Relaxed structures: W4Ni9

One point defect at a time was put into W4Ni9: Ni vacancy (6-fold site); W vacancy (16-fold site). The perfect cell has 52 atoms. Its lattice was held, and the atoms relaxed.

W4Ni9 (R-3m), relaxed in PBEsol:
{"group": "R-3m", "cell": {"a": 4.614, "c": 24.971}, "sites": [["Ni", "3a", 0, 0, 0], ["Ni", "6c", 0, 0, 0.4529], ["Ni", "18h", 0.0027, 0.5013, 0.4111], ["W", "6c", 0, 0, 0.1667], ["W", "6c", 0, 0, 0.3539]]}

W4Ni9 (R-3m), relaxed in r2SCAN+rVV10:
{"group": "R-3m", "cell": {"a": 4.611, "c": 24.993}, "sites": [["Ni", "3a", 0, 0, 0], ["Ni", "6c", 0, 0, 0.4528], ["Ni", "18h", 0.0025, 0.5012, 0.4111], ["W", "6c", 0, 0, 0.1667], ["W", "6c", 0, 0, 0.3539]]}

A neutral Ni vacancy (6-fold site) in W4Ni9 (R-3m), 52-atom cell, relaxed in r2SCAN:
{"group": "R-3m", "cell": {"a": 9.25, "c": 25.063}, "sites": [["Ni", "6c", 0, 0, 0.4528], ["Ni", "9e", 0, 0.5, 0], ["Ni", "18h", 0.0103, 0.5051, 0.5475], ["Ni", "18h", 0.0828, 0.1655, 0.2544], ["Ni", "18h", 0.083, 0.1659, 0.0699], ["Ni", "36i", 0.0012, 0.2514, 0.5886], ["W", "6c", 0, 0, 0.1649], ["W", "6c", 0, 0, 0.354], ["W", "18h", 0.0029, 0.5014, 0.8315], ["W", "18h", 0.008, 0.504, 0.3543]]}

A neutral Ni vacancy (6-fold site) in W4Ni9 (R-3m), 52-atom cell, relaxed in PBEsol:
{"group": "R-3m", "cell": {"a": 9.229, "c": 24.971}, "sites": [["Ni", "6c", 0, 0, 0.4529], ["Ni", "9e", 0, 0.5, 0], ["Ni", "18h", 0.0109, 0.5055, 0.5474], ["Ni", "18h", 0.0827, 0.1654, 0.2544], ["Ni", "18h", 0.083, 0.166, 0.0697], ["Ni", "36i", 0.0013, 0.2514, 0.5886], ["W", "6c", 0, 0, 0.1647], ["W", "6c", 0, 0, 0.354], ["W", "18h", 0.0027, 0.5014, 0.8315], ["W", "18h", 0.008, 0.504, 0.3542]]}

A neutral Ni vacancy (6-fold site) in W4Ni9 (R-3m), 52-atom cell, relaxed in r2SCAN+rVV10:
{"group": "R-3m", "cell": {"a": 9.223, "c": 24.993}, "sites": [["Ni", "6c", 0, 0, 0.4529], ["Ni", "9e", 0, 0.5, 0], ["Ni", "18h", 0.01, 0.505, 0.5475], ["Ni", "18h", 0.0828, 0.1655, 0.2545], ["Ni", "18h", 0.0829, 0.1659, 0.07], ["Ni", "36i", 0.0012, 0.2513, 0.5886], ["W", "6c", 0, 0, 0.1649], ["W", "6c", 0, 0, 0.354], ["W", "18h", 0.0028, 0.5014, 0.8315], ["W", "18h", 0.0075, 0.5038, 0.3542]]}

A neutral W vacancy (16-fold site) in W4Ni9 (R-3m), 52-atom cell, relaxed in r2SCAN:
{"group": "R3m", "cell": {"a": 9.25, "c": 25.063}, "sites": [["Ni", "3a", 0, 0, 0.0006], ["Ni", "3a", 0, 0, 0.4495], ["Ni", "3a", 0, 0, 0.5452], ["Ni", "9b", 0.0009, 0.5004, 0.5478], ["Ni", "9b", 0.0018, 0.5009, 0.453], ["Ni", "9b", 0.0064, 0.5032, 0.9999], ["Ni", "9b", 0.0823, 0.1646, 0.2554], ["Ni", "9b", 0.0842, 0.1683, 0.0776], ["Ni", "9b", 0.166, 0.083, 0.7432], ["Ni", "9b", 0.168, 0.084, 0.9229], ["Ni", "18c", 0.0008, 0.2506, 0.5896], ["Ni", "18c", 0.0828, 0.4149, 0.078], ["W", "3a", 0, 0, 0.1652], ["W", "3a", 0, 0, 0.6448], ["W", "3a", 0, 0, 0.833], ["W", "9b", 0.0006, 0.5003, 0.8341], ["W", "9b", 0.167, 0.334, 0.5], ["W", "9b", 0.1673, 0.3346, 0.9795], ["W", "9b", 0.1679, 0.3358, 0.6875]]}

A neutral W vacancy (16-fold site) in W4Ni9 (R-3m), 52-atom cell, relaxed in PBEsol:
{"group": "R3m", "cell": {"a": 9.229, "c": 24.971}, "sites": [["Ni", "3a", 0, 0, 0.0509], ["Ni", "3a", 0, 0, 0.4995], ["Ni", "3a", 0, 0, 0.9551], ["Ni", "9b", 0.0829, 0.1658, 0.7567], ["Ni", "9b", 0.084, 0.168, 0.5771], ["Ni", "9b", 0.1648, 0.0824, 0.2447], ["Ni", "9b", 0.1671, 0.3341, 0.2857], ["Ni", "9b", 0.1676, 0.3351, 0.3802], ["Ni", "9b", 0.1683, 0.0842, 0.4224], ["Ni", "9b", 0.1694, 0.3387, 0.8334], ["Ni", "18c", 0.0012, 0.252, 0.0887], ["Ni", "18c", 0.0836, 0.416, 0.5771], ["W", "3a", 0, 0, 0.3346], ["W", "3a", 0, 0, 0.6669], ["W", "3a", 0, 0, 0.8553], ["W", "9b", 0.0006, 0.5003, 0.3333], ["W", "9b", 0.0019, 0.5009, 0.8537], ["W", "9b", 0.0025, 0.5012, 0.1459], ["W", "9b", 0.1669, 0.3337, 0.9993]]}

A neutral W vacancy (16-fold site) in W4Ni9 (R-3m), 52-atom cell, relaxed in r2SCAN+rVV10:
{"group": "R3m", "cell": {"a": 9.223, "c": 24.993}, "sites": [["Ni", "3a", 0, 0, 0.0507], ["Ni", "3a", 0, 0, 0.4994], ["Ni", "3a", 0, 0, 0.955], ["Ni", "9b", 0.083, 0.166, 0.7568], ["Ni", "9b", 0.084, 0.168, 0.577], ["Ni", "9b", 0.1646, 0.0823, 0.2446], ["Ni", "9b", 0.1671, 0.3343, 0.2856], ["Ni", "9b", 0.1676, 0.3352, 0.3802], ["Ni", "9b", 0.1683, 0.0842, 0.4224], ["Ni", "9b", 0.17, 0.3399, 0.8334], ["Ni", "18c", 0.0012, 0.2517, 0.0887], ["Ni", "18c", 0.0836, 0.4161, 0.5771], ["W", "3a", 0, 0, 0.3348], ["W", "3a", 0, 0, 0.6669], ["W", "3a", 0, 0, 0.8552], ["W", "9b", 0.0007, 0.5003, 0.3333], ["W", "9b", 0.0022, 0.5011, 0.8537], ["W", "9b", 0.0024, 0.5012, 0.1459], ["W", "9b", 0.1669, 0.3339, 0.9992]]}
